Relaxed structures: TaSi3C2Ge2

The amount of B in TaSi3C2Ge2 was varied, by putting it in place of one C atom (4-fold site) in cells of 32 and 16 atoms. In each cell the atoms and the lattice relaxed.

B substituting for C (4-fold site) in TaSi3C2Ge2 (Pm), 12.5% B, relaxed in PBE:
32
Lattice="0.5878 6.1928 5.3948 0.5878 -6.1928 5.3948 6.5431 0 -6.0182" pbc="T T T"
Si 5.675 1.548 -2.408
Si 3.024 0.019 -1.839
Ta 5.695 -2.728 -0.694
C 3.563 -3.062 -0.19
Ta 5.693 0.092 -0.075
Ta 5.693 3.004 -0.075
C 3.519 0.011 -0.01
C 3.519 3.085 -0.01
Si 3.09 -1.577 0.854
Si 2.866 1.548 0.86
Ge 0.641 -1.501 1.323
Si 5.541 -0.947 2.338
Si 5.541 4.044 2.338
B 4.3 -4.645 2.52
Si 5.359 1.548 2.476
C 3.749 -1.507 2.604
C 3.749 4.604 2.604
C 3.418 1.548 2.661
Si 3.612 -3.116 3.556
Si 3.135 -0.043 3.618
Si 3.135 3.14 3.618
Ge 1.18 -3.341 3.704
Ge 0.642 -0.503 3.727
Ge 0.642 3.6 3.727
Ta 6.283 -0.368 4.701
C 4.151 -0.034 5.205
Ge 0.924 -4.645 6.225
Si 3.678 -1.52 6.249
Si 3.946 1.548 6.184
Ge 1.228 -1.595 6.718
Ge 1.452 1.548 6.764
Ge 1.768 0.245 9.099

B substituting for C (4-fold site) in TaSi3C2Ge2 (Pm), 25% B, relaxed in PBE:
16
Lattice="0.6192 3.1554 5.4774 0.6192 -3.1554 5.4774 7.1878 3.1554 -0.5828" pbc="T T T"
Si 3.077 1.578 0.829
C 3.819 1.578 2.583
Si 5.688 1.578 2.905
Si 3.443 -0.001 3.536
Si 3.443 3.156 3.536
Ge 0.956 -0.035 3.646
Ta 6.358 0.145 5.045
Ta 6.358 3.01 5.045
C 4.103 -0.054 5.283
C 4.103 3.209 5.283
Si 4.298 1.578 6.104
Ge 7.948 4.733 6.517
Ge 1.19 -1.578 6.955
B 4.573 1.578 7.993
Si 6.479 1.578 8.592
Ge 1.575 0.035 9.123
